Relaxed structures: In2Ga2N3As

Films of In2Ga2N3As with (11-20) faces were cut to different thicknesses. Each has the bulk's composition, and bare surfaces. Indices refer to the conventional cell of the ordered crystal (R3m). The in-plane lattice was held at the bulk's, and all atoms relaxed.

The (11-20) surface of In2Ga2N3As (R3m), 3.5 Å film, relaxed in r2SCAN:
16
Lattice="11.9174 -0.014 0 -1.0542 6.0691 0 0 0 14.7704" pbc="T T F"
As 5.865 4.315 5.82
N 2.891 6.016 6.563
N 9.525 2.592 6.69
In 8.221 4.18 6.824
Ga 4.678 6.049 7.027
N 0.565 1.425 7.104
Ga 11.293 2.816 7.14
In 2.605 1.376 7.159
In 2.078 4.411 7.611
Ga 10.766 5.851 7.63
Ga 5.205 3.014 7.743
N 0.037 4.46 7.667
In 8.748 1.145 7.946
N 8.998 5.627 8.08
N 3.418 2.981 8.207
As 6.392 1.28 8.95

The (11-20) surface of In2Ga2N3As (R3m), 3.5 Å film, relaxed in PBEsol:
16
Lattice="11.9448 0.0001 0 -1.0495 6.0421 0 0 0 14.7704" pbc="T T F"
As 5.891 4.316 5.814
N 2.903 5.988 6.554
N 9.552 2.6 6.673
In 8.238 4.178 6.846
Ga 4.692 6.03 7.045
N 0.571 1.406 7.063
Ga 11.323 2.811 7.139
In 2.61 1.372 7.161
In 2.085 4.393 7.609
Ga 10.798 5.832 7.631
Ga 5.216 3.009 7.725
N 0.046 4.427 7.707
In 8.763 1.157 7.924
N 9.027 5.621 8.097
N 3.428 2.967 8.217
As 6.416 1.295 8.957

The (11-20) surface of In2Ga2N3As (R3m), 5.3 Å film, relaxed in r2SCAN:
24
Lattice="11.9174 -0.014 0 -1.0542 6.0691 0 0 0 16.5409" pbc="T T F"
As 5.851 3.984 5.934
N 9.607 2.782 6.528
N 2.665 5.755 6.483
Ga 4.508 5.852 6.52
N 0.499 1.308 6.734
In 2.572 1.395 6.697
In 8.342 4.425 6.65
Ga 11.412 2.878 6.891
Ga 0.072 0.074 8.27
As 6.473 1.185 8.27
In 9.021 1.573 8.27
N 3.286 2.784 8.27
Ga 5.185 3.214 8.27
N -0.023 4.307 8.27
In 2.124 4.6 8.27
N 9.01 5.755 8.27
Ga 11.412 2.878 9.65
N 0.499 1.308 9.807
In 2.572 1.395 9.844
In 8.342 4.425 9.891
N 9.607 2.782 10.013
Ga 4.508 5.852 10.021
N 2.665 5.755 10.058
As 5.851 3.984 10.607

The (11-20) surface of In2Ga2N3As (R3m), 5.3 Å film, relaxed in PBEsol:
24
Lattice="11.9448 0.0001 0 -1.0495 6.0421 0 0 0 16.5409" pbc="T T F"
As 5.873 3.961 5.939
N 9.633 2.776 6.513
N 2.677 5.727 6.473
Ga 4.526 5.836 6.529
N 0.503 1.296 6.723
In 2.575 1.387 6.711
In 8.359 4.41 6.665
Ga 11.441 2.879 6.896
Ga 0.076 0.076 8.27
As 6.496 1.204 8.27
In 9.048 1.587 8.27
N 3.298 2.782 8.27
Ga 5.197 3.233 8.27
N -0.015 4.295 8.27
In 2.133 4.589 8.27
N 9.039 5.747 8.27
Ga 11.441 2.879 9.644
N 0.503 1.296 9.818
In 2.575 1.387 9.83
In 8.359 4.41 9.876
N 9.633 2.776 10.028
Ga 4.526 5.836 10.012
N 2.677 5.727 10.068
As 5.873 3.961 10.602

The (11-20) surface of In2Ga2N3As (R3m), 7.1 Å film, relaxed in r2SCAN:
32
Lattice="11.9174 -0.014 0 -1.0542 6.0691 0 0 0 18.3113" pbc="T T F"
As 5.856 3.997 5.757
N 2.657 5.743 6.488
Ga 4.511 5.804 6.507
N 9.617 2.773 6.607
In 8.291 4.373 6.724
In 2.55 1.366 6.764
N 0.49 1.325 6.879
Ga 11.403 2.894 7.068
Ga 5.14 3.142 8.01
Ga 0.062 0.028 8.242
As 6.444 1.152 8.226
In 9.009 1.503 8.204
N 3.253 2.77 8.234
In 2.137 4.618 8.247
N -0.018 4.293 8.331
N 9.017 5.7 8.262
N 0.509 1.259 9.98
N 9.544 2.665 10.049
In 2.664 1.583 10.064
Ga -0.465 3.063 10.069
As 5.917 4.186 10.085
In 8.482 4.537 10.107
N 2.726 5.805 10.078
Ga 5.667 0.108 10.302
Ga 10.876 5.929 11.244
N -0.038 4.359 11.433
In 2.023 4.401 11.548
In 8.818 1.339 11.588
N 9.09 5.808 11.704
N 3.185 2.708 11.823
Ga 5.039 2.77 11.804
As 6.383 0.963 12.555

The (11-20) surface of In2Ga2N3As (R3m), 7.1 Å film, relaxed in PBEsol:
32
Lattice="11.9448 0.0001 0 -1.0495 6.0421 0 0 0 18.3113" pbc="T T F"
As 5.882 3.979 5.755
N 2.67 5.714 6.485
Ga 4.53 5.784 6.521
N 9.64 2.767 6.601
In 8.305 4.36 6.746
In 2.553 1.357 6.783
N 0.492 1.313 6.866
Ga 11.428 2.893 7.076
Ga 5.152 3.145 8.002
Ga 0.066 0.033 8.249
As 6.466 1.159 8.238
In 9.031 1.514 8.211
N 3.265 2.765 8.236
N -0.01 4.279 8.337
In 2.146 4.604 8.25
N 9.048 5.693 8.263
N 0.515 1.258 9.975
N 9.572 2.672 10.048
In 2.671 1.583 10.061
Ga -0.459 3.054 10.062
As 5.941 4.18 10.073
In 8.506 4.535 10.1
N 2.74 5.786 10.075
Ga 5.677 0.124 10.31
Ga 10.904 5.914 11.235
N -0.032 4.334 11.445
In 2.028 4.378 11.529
In 8.83 1.339 11.565
N 9.115 5.788 11.71
N 3.195 2.693 11.827
Ga 5.055 2.763 11.79
As 6.407 0.958 12.557

The (11-20) surface of In2Ga2N3As (R3m), 8.9 Å film, relaxed in r2SCAN:
40
Lattice="11.9174 -0.014 0 -1.0542 6.0691 0 0 0 20.0818" pbc="T T F"
As 5.864 3.952 5.726
Ga 4.46 5.747 6.381
N 2.607 5.692 6.462
N 9.618 2.794 6.624
In 8.299 4.397 6.717
In 2.529 1.331 6.759
N 0.479 1.324 6.949
Ga 11.392 2.893 7.113
As 6.442 1.121 8.04
Ga 5.142 3.111 7.991
In 8.999 1.524 8.245
N 3.25 2.75 8.231
In 2.126 4.596 8.264
N 9.023 5.725 8.282
Ga 0.072 0.068 8.385
N -0.023 4.279 8.428
Ga 5.624 0.047 10.041
N 0.492 1.184 10.041
In 2.673 1.611 10.041
N 9.584 2.664 10.041
Ga -0.427 3.087 10.041
As 5.926 4.151 10.041
In 8.516 4.553 10.041
N 2.671 5.772 10.041
Ga 0.072 0.068 11.696
N -0.023 4.279 11.653
In 8.999 1.524 11.836
In 2.126 4.596 11.817
N 9.023 5.725 11.8
N 3.25 2.75 11.851
As 6.442 1.121 12.042
Ga 5.142 3.111 12.091
Ga 11.392 2.893 12.968
N 0.479 1.324 13.133
In 2.529 1.331 13.323
In 8.299 4.397 13.365
N 9.618 2.794 13.457
N 2.607 5.692 13.62
Ga 4.46 5.747 13.701
As 5.864 3.952 14.355

The (11-20) surface of In2Ga2N3As (R3m), 8.9 Å film, relaxed in PBEsol:
40
Lattice="11.9448 0.0001 0 -1.0495 6.0421 0 0 0 20.0818" pbc="T T F"
As 5.888 3.925 5.74
Ga 4.477 5.727 6.393
N 2.618 5.666 6.459
N 9.642 2.782 6.617
In 8.314 4.376 6.743
In 2.534 1.326 6.778
N 0.483 1.312 6.94
Ga 11.418 2.892 7.122
As 6.466 1.13 8.048
Ga 5.15 3.119 7.996
N 3.26 2.747 8.239
In 9.024 1.532 8.254
In 2.131 4.583 8.267
N 9.054 5.714 8.284
Ga 0.076 0.067 8.386
N -0.016 4.267 8.429
Ga 5.625 0.062 10.041
N 0.495 1.185 10.041
In 2.673 1.611 10.041
N 9.615 2.668 10.041
Ga -0.417 3.073 10.041
As 5.956 4.144 10.041
In 8.545 4.55 10.041
N 2.679 5.752 10.041
Ga 0.076 0.067 11.695
N -0.016 4.267 11.653
In 9.024 1.532 11.828
N 3.26 2.747 11.843
In 2.131 4.583 11.815
N 9.054 5.714 11.798
As 6.466 1.13 12.034
Ga 5.15 3.119 12.086
Ga 11.418 2.892 12.96
N 0.483 1.312 13.142
In 2.534 1.326 13.304
In 8.314 4.376 13.339
N 9.642 2.782 13.465
N 2.618 5.666 13.623
Ga 4.477 5.727 13.689
As 5.888 3.925 14.342
